Relaxed structures from a DFT study of Ca on Si's site in Si3N4 (P63/m)

They can include metastable forms, forms that only their symmetry keeps from distorting, and reference structures, such as a clean host or a free molecule. Many lattices were held, and may come from another functional.

A supercell with the defect (1 Ca, 48 N and 35 Si atoms, charge -2), relaxed in r2SCAN:
84
Lattice="3.8027 -6.5864 5.8111 -7.6053 0 5.8111 -3.8027 -6.5864 -5.8111" pbc="T T T"
N -2.81 -8.734 -2.176
N -2.408 -4.574 -2.183
N -6.322 -6.469 -2.114
Si -4.049 -3.962 -2.093
N -1.274 -11.047 -1.114
N -8.991 -6.815 -0.753
Si -3.576 -9.301 -0.723
N -5.165 -8.569 -0.71
N -1.504 -6.744 -0.738
Si -6.202 -5.445 -0.72
Si -1.594 -5.029 -0.732
N -1.385 -1.948 -0.741
N -4.773 -4.476 -0.609
Ca -0.4 -10.502 0.731
N -7.599 -8.768 0.702
N -2.745 -8.807 0.73
Si -6.007 -8.105 0.736
Si -8.979 -7.714 0.728
Si -1.393 -7.658 0.737
N -6.203 -6.388 0.749
N -2.382 -4.557 0.747
N -3.799 -2.19 0.738
Si -2.211 -1.491 0.722
N 0.046 -8.421 0.759
Si -3.983 -3.913 0.774
N -3.887 -10.999 2.152
Si -3.587 -9.299 2.182
N -5.174 -8.558 2.185
N -8.979 -6.811 2.21
N -1.53 -6.748 2.211
Si -6.207 -5.44 2.194
Si 1.414 -5.401 2.174
Si -9.155 -5.075 2.174
Si -1.578 -5.037 2.199
N -7.555 -4.39 2.241
N -4.797 -4.437 2.193
N 0.015 -4.372 2.191
Si -7.393 -2.68 2.184
Si 0.213 -2.653 2.181
N -1.377 -1.958 2.18
Si -2.523 -12.06 2.261
N -1.268 -11.069 2.571
N -6.249 -11.215 3.629
Si -7.849 -10.508 3.562
N -7.605 -8.785 3.646
N -2.812 -8.746 3.631
Si 1.545 -8.149 3.594
Si -1.4 -7.752 3.62
N 1.26 -6.456 3.55
N -6.184 -6.383 3.648
N -2.429 -4.589 3.641
Si -4.01 -3.912 3.617
N -6.583 -2.167 3.633
N -3.806 -2.22 3.598
Si -5.171 -1.165 3.623
N -0.04 -8.824 3.663
Si -6.013 -8.114 3.651
Si -8.991 -7.743 3.657
Si -2.22 -1.556 3.652
N -3.754 -10.979 5.022
Si 1.288 -5.474 4.995
N -4.832 -4.357 5.037
Si -5.355 -11.668 5.083
Si -3.594 -9.27 5.079
N -5.156 -8.539 5.091
N -1.439 -6.807 5.084
Si -6.205 -5.397 5.078
Si -1.635 -5.085 5.09
N -7.598 -4.37 5.098
N -0.075 -4.413 5.092
Si -7.401 -2.649 5.082
N -6.018 -11.286 6.534
N -2.779 -8.784 6.538
Si -5.986 -8.012 6.538
Si -1.39 -7.756 6.532
N 1.394 -6.356 6.533
N -6.035 -6.279 6.52
N -2.479 -4.645 6.522
Si -4.025 -3.89 6.483
N -6.596 -2.139 6.536
N -4.819 -4.361 7.899
N -5.152 -8.539 7.985
N -1.431 -6.806 7.978
Si -1.654 -5.081 7.983

A supercell with the defect (1 Ca, 120 N and 89 Si atoms, charge -2), relaxed in r2SCAN:
210
Lattice="0 -13.1728 0 -11.408 -6.5864 0 0 0 -14.5277" pbc="T T T"
N -9.827 -17.876 -13.801
N -6.58 -15.377 -13.801
N -3.803 -15.355 -13.801
N -11.349 -14.975 -13.801
Si -9.774 -14.58 -13.801
Si -5.2 -14.338 -13.801
N -2.415 -12.934 -13.801
N -9.811 -12.838 -13.801
N -6.308 -11.242 -13.801
Si -7.846 -10.467 -13.801
Ca -0.397 -10.474 -13.801
N -7.599 -8.764 -13.801
N -2.74 -8.804 -13.801
N -10.396 -8.725 -13.801
Si -6.004 -8.102 -13.801
Si -8.977 -7.71 -13.801
Si -1.392 -7.649 -13.801
N -6.187 -6.377 -13.801
N -2.406 -4.565 -13.801
Si -4 -3.901 -13.801
Si -2.214 -1.481 -13.801
Si -9.161 -18.25 -12.35
Si -5.459 -11.67 -12.353
N -3.895 -10.995 -12.355
N -5.167 -8.557 -12.353
N -4.792 -4.433 -12.353
Si -7.395 -15.853 -12.341
N -8.949 -15.104 -12.346
N -5.247 -13.393 -12.347
Si -10.004 -11.971 -12.343
Si -2.52 -12.048 -12.267
N -8.64 -10.913 -12.319
Si -3.579 -9.297 -12.348
Si -11.202 -9.234 -12.347
N -8.97 -6.812 -12.316
N -1.519 -6.742 -12.316
Si -6.207 -5.432 -12.343
Si -1.597 -5.032 -12.336
N -7.56 -4.39 -12.282
N 0 -4.367 -12.342
N -1.384 -1.95 -12.34
N -1.276 -11.041 -11.959
N -10.026 -17.786 -10.883
N -6.584 -15.354 -10.884
Si -9.832 -14.697 -10.915
Si -5.189 -14.335 -10.89
N -10.003 -12.957 -10.905
N -6.261 -11.224 -10.882
Si -7.818 -10.478 -10.874
N -10.391 -8.752 -10.884
N -7.587 -8.775 -10.859
N -0.015 -8.789 -10.873
N -2.815 -8.742 -10.885
Si -5.995 -8.108 -10.896
Si -8.975 -7.746 -10.882
Si -1.4 -7.743 -10.904
N -6.17 -6.387 -10.89
N -2.417 -4.577 -10.874
Si -4.02 -3.931 -10.89
N -3.83 -2.227 -10.893
Si -2.244 -1.553 -10.879
N -2.544 -13.047 -10.832
Si -0.244 -10.53 -10.813
Si -9.197 -18.239 -9.443
Si -7.401 -15.852 -9.445
N -8.982 -15.138 -9.449
N -5.233 -13.385 -9.435
Si -10.029 -12.023 -9.446
Si -2.418 -12.031 -9.437
Si -5.393 -11.66 -9.444
N -11.407 -10.98 -9.434
N -8.634 -10.993 -9.431
N -3.802 -10.982 -9.438
Si -11.202 -9.263 -9.44
Si -3.592 -9.267 -9.441
N -5.18 -8.571 -9.434
N -9.007 -6.795 -9.428
N -1.413 -6.794 -9.437
Si -6.226 -5.44 -9.44
Si -1.589 -5.07 -9.438
N -7.6 -4.397 -9.423
N -4.818 -4.432 -9.434
N -1.382 -1.985 -9.433
N -1.001 -11.04 -9.337
N -10.006 -17.782 -7.975
N -11.403 -15.376 -7.975
N -6.589 -15.357 -7.988
Si -9.814 -14.699 -7.994
Si -5.191 -14.334 -7.99
N -9.999 -12.972 -7.991
N -2.414 -12.982 -7.976
N -6.23 -11.208 -7.987
Si -7.816 -10.506 -7.986
Si -0.19 -10.512 -7.954
N -10.394 -8.762 -7.986
N -7.608 -8.791 -7.979
N -2.786 -8.762 -7.986
Si -6.015 -8.118 -7.989
Si -1.378 -7.75 -7.991
Si -8.986 -7.747 -7.986
N -6.193 -6.394 -7.987
N -2.426 -4.622 -7.985
Si -4.011 -3.921 -7.99
N -3.81 -2.205 -7.988
Si -2.22 -1.524 -7.987
Si -9.174 -18.245 -6.537
Si -7.393 -15.855 -6.537
N -8.973 -15.142 -6.537
N -5.222 -13.385 -6.537
Si -10.028 -12.026 -6.537
Si -2.417 -12.027 -6.537
Si -5.391 -11.659 -6.537
N -8.625 -11.009 -6.537
N -3.8 -10.982 -6.537
N -1.012 -11.014 -6.537
Si -11.203 -9.266 -6.537
Si -3.59 -9.266 -6.537
N -5.179 -8.568 -6.537
N -9.008 -6.798 -6.537
N -1.406 -6.799 -6.537
Si -6.215 -5.443 -6.537
Si -1.591 -5.077 -6.537
N -7.586 -4.399 -6.537
N -4.813 -4.425 -6.537
N 0 -4.397 -6.537
N -1.381 -1.982 -6.537
N -10.006 -17.782 -5.099
N -11.403 -15.376 -5.099
N -6.589 -15.357 -5.086
Si -9.814 -14.699 -5.08
Si -5.191 -14.334 -5.084
N -9.999 -12.972 -5.084
N -2.414 -12.982 -5.098
N -6.23 -11.208 -5.087
Si -7.816 -10.506 -5.088
Si -0.19 -10.512 -5.12
N -10.394 -8.762 -5.089
N -7.608 -8.791 -5.095
N -2.786 -8.762 -5.088
Si -6.015 -8.118 -5.085
Si -1.378 -7.75 -5.083
Si -8.986 -7.747 -5.088
N -6.193 -6.394 -5.087
N -2.426 -4.621 -5.09
Si -4.011 -3.921 -5.085
N -3.81 -2.205 -5.086
Si -2.22 -1.524 -5.088
N -1.001 -11.04 -3.737
N -7.601 -4.397 -3.651
Si -9.197 -18.239 -3.631
Si -7.401 -15.852 -3.629
N -8.982 -15.138 -3.625
N -5.233 -13.385 -3.639
Si -10.029 -12.023 -3.628
Si -2.418 -12.031 -3.638
Si -5.393 -11.66 -3.63
N -11.407 -10.98 -3.641
N -8.634 -10.993 -3.643
N -3.802 -10.982 -3.636
Si -11.202 -9.263 -3.634
Si -3.592 -9.267 -3.633
N -5.18 -8.571 -3.64
N -9.007 -6.795 -3.646
N -1.413 -6.794 -3.637
Si -6.226 -5.44 -3.634
Si -1.589 -5.07 -3.636
N -4.818 -4.432 -3.64
N -1.382 -1.985 -3.641
Si -0.244 -10.53 -2.261
N -10.026 -17.786 -2.191
N -6.584 -15.354 -2.19
Si -9.832 -14.697 -2.159
Si -5.189 -14.335 -2.184
N -10.003 -12.957 -2.169
N -2.544 -13.047 -2.242
N -6.261 -11.224 -2.192
Si -7.818 -10.478 -2.199
N -10.391 -8.752 -2.19
N -7.587 -8.775 -2.215
N -0.015 -8.789 -2.201
N -2.815 -8.742 -2.189
Si -5.995 -8.108 -2.178
Si -8.975 -7.746 -2.192
Si -1.4 -7.743 -2.17
N -6.17 -6.387 -2.185
N -2.417 -4.577 -2.2
Si -4.02 -3.931 -2.184
N -3.83 -2.227 -2.181
Si -2.244 -1.553 -2.195
N -1.276 -11.041 -1.115
Si -2.52 -12.048 -0.807
N -8.64 -10.913 -0.755
N -8.971 -6.812 -0.758
N -1.519 -6.742 -0.758
N -7.56 -4.39 -0.792
Si -9.161 -18.25 -0.724
Si -7.395 -15.853 -0.734
N -8.949 -15.104 -0.728
N -5.247 -13.393 -0.727
Si -10.004 -11.971 -0.731
Si -5.459 -11.67 -0.721
N -3.895 -10.995 -0.718
Si -3.579 -9.297 -0.726
Si -11.202 -9.234 -0.728
N -5.167 -8.557 -0.722
Si -6.207 -5.432 -0.731
Si -1.597 -5.032 -0.738
N -4.792 -4.434 -0.721
N 0 -4.367 -0.732
N -1.384 -1.95 -0.734

A supercell with the defect (1 Ca, 48 N and 35 Si atoms, charge -2), relaxed in HSE06:
84
Lattice="3.7991 -6.5802 5.8041 -7.5982 0 5.8041 -3.7991 -6.5802 -5.8041" pbc="T T T"
N -2.808 -8.728 -2.174
N -2.41 -4.572 -2.182
N -6.319 -6.469 -2.113
Si -4.051 -3.962 -2.09
N -1.278 -11.039 -1.11
N -8.984 -6.811 -0.752
Si -3.572 -9.296 -0.722
N -5.161 -8.567 -0.709
N -1.504 -6.739 -0.737
Si -6.2 -5.445 -0.72
Si -1.596 -5.025 -0.732
N -1.385 -1.951 -0.741
N -4.772 -4.477 -0.608
Ca -0.399 -10.494 0.73
N -7.594 -8.764 0.701
N -2.745 -8.798 0.73
Si -6.003 -8.103 0.735
Si -8.971 -7.709 0.727
Si -1.393 -7.652 0.736
N -6.199 -6.387 0.747
N -2.383 -4.556 0.746
N -3.798 -2.192 0.737
Si -2.211 -1.496 0.721
N 0.044 -8.417 0.758
Si -3.983 -3.912 0.773
N -3.886 -10.992 2.149
Si -3.584 -9.294 2.18
N -5.17 -8.555 2.182
N -8.971 -6.807 2.207
N -1.529 -6.743 2.208
Si -6.204 -5.441 2.191
Si 1.408 -5.401 2.174
Si -9.148 -5.073 2.171
Si -1.579 -5.034 2.197
N -7.549 -4.389 2.239
N -4.796 -4.437 2.19
N 0.013 -4.37 2.189
Si -7.386 -2.681 2.182
Si 0.213 -2.654 2.178
N -1.377 -1.961 2.177
Si -2.526 -12.054 2.258
N -1.272 -11.061 2.565
N 1.255 -6.456 3.547
N -6.247 -11.208 3.626
Si -7.847 -10.502 3.558
N -7.601 -8.781 3.642
N -2.811 -8.738 3.627
Si -6.009 -8.112 3.647
Si 1.541 -8.148 3.59
Si -1.398 -7.746 3.616
N -6.181 -6.382 3.644
N -2.431 -4.587 3.637
Si -4.011 -3.911 3.612
N -6.577 -2.167 3.628
N -3.804 -2.222 3.593
Si -2.219 -1.562 3.647
Si -5.166 -1.166 3.618
N -0.042 -8.82 3.659
Si -8.983 -7.738 3.653
N -3.751 -10.972 5.015
Si 1.281 -5.474 4.989
N -4.832 -4.357 5.031
Si -5.35 -11.659 5.076
Si -3.591 -9.264 5.072
N -5.153 -8.534 5.085
N -1.439 -6.802 5.078
Si -6.203 -5.397 5.072
Si -1.637 -5.081 5.084
N -7.594 -4.368 5.092
N -0.078 -4.412 5.086
Si -7.394 -2.65 5.076
N -6.015 -11.28 6.526
N -2.777 -8.778 6.53
Si -5.982 -8.008 6.53
Si -1.389 -7.751 6.524
N 1.388 -6.357 6.525
N -6.032 -6.276 6.513
N -2.481 -4.644 6.514
Si -4.025 -3.889 6.475
N -6.59 -2.14 6.528
N -4.818 -4.361 7.89
N -5.148 -8.535 7.975
N -1.431 -6.801 7.968
Si -1.656 -5.078 7.974

A supercell with the defect (1 Ca, 48 N and 35 Si atoms, charge -2), relaxed in PBEsol:
84
Lattice="3.8129 -6.6042 5.8211 -7.6259 0 5.8211 -3.8129 -6.6042 -5.8211" pbc="T T T"
N -2.81 -8.753 -2.181
N -2.425 -4.581 -2.188
N -6.344 -6.502 -2.12
Si -4.073 -3.974 -2.096
N -1.307 -11.062 -1.113
N -9.015 -6.823 -0.753
Si -3.571 -9.336 -0.725
N -5.17 -8.606 -0.711
N -1.501 -6.758 -0.736
Si -6.227 -5.471 -0.725
Si -1.604 -5.036 -0.733
N -1.381 -1.964 -0.742
N -4.795 -4.497 -0.61
Ca -0.421 -10.545 0.732
N -7.621 -8.794 0.701
N -2.746 -8.831 0.732
Si -6.019 -8.142 0.736
Si -8.996 -7.727 0.729
Si -1.389 -7.681 0.739
N -6.227 -6.418 0.747
N -2.395 -4.564 0.749
N -3.809 -2.2 0.74
Si -2.213 -1.51 0.723
N 0.044 -8.473 0.765
Si -4.005 -3.925 0.776
N -3.905 -11.033 2.153
Si -3.584 -9.332 2.187
N -5.181 -8.593 2.188
N -9.002 -6.819 2.213
N -1.528 -6.762 2.212
Si -6.235 -5.469 2.196
Si 1.409 -5.428 2.182
Si -9.187 -5.078 2.177
Si -1.586 -5.044 2.203
N -4.824 -4.456 2.195
N -7.578 -4.405 2.247
N 0.015 -4.387 2.198
Si -7.401 -2.692 2.189
Si 0.226 -2.666 2.184
N -1.374 -1.976 2.183
Si -2.545 -12.106 2.264
N -1.298 -11.086 2.572
N -6.28 -11.241 3.637
Si -7.885 -10.533 3.569
N -7.627 -8.81 3.65
N -2.812 -8.765 3.638
Si 1.554 -8.189 3.602
Si -1.394 -7.767 3.626
N 1.258 -6.49 3.559
N -2.446 -4.598 3.646
Si -4.036 -3.925 3.622
N -6.589 -2.173 3.639
N -3.817 -2.23 3.603
Si -5.176 -1.161 3.63
N -0.04 -8.852 3.676
Si -6.025 -8.151 3.656
Si -9.008 -7.757 3.663
N -6.207 -6.414 3.654
Si -2.22 -1.58 3.658
N -3.766 -11.011 5.026
Si 1.276 -5.502 5.005
N -4.862 -4.374 5.045
Si -5.376 -11.688 5.091
Si -3.593 -9.298 5.087
N -5.165 -8.573 5.1
N -1.439 -6.819 5.093
Si -6.234 -5.427 5.087
Si -1.65 -5.092 5.099
N -7.621 -4.385 5.108
N -0.082 -4.43 5.103
Si -7.409 -2.662 5.091
N -6.052 -11.299 6.545
N -2.776 -8.81 6.549
Si -1.386 -7.772 6.543
N 1.395 -6.386 6.545
N -6.059 -6.312 6.534
N -2.501 -4.657 6.533
Si -4.052 -3.9 6.492
N -6.603 -2.145 6.547
Si -6.002 -8.054 6.55
N -4.846 -4.375 7.913
N -5.158 -8.572 7.999
N -1.432 -6.817 7.991
Si -1.67 -5.087 7.997
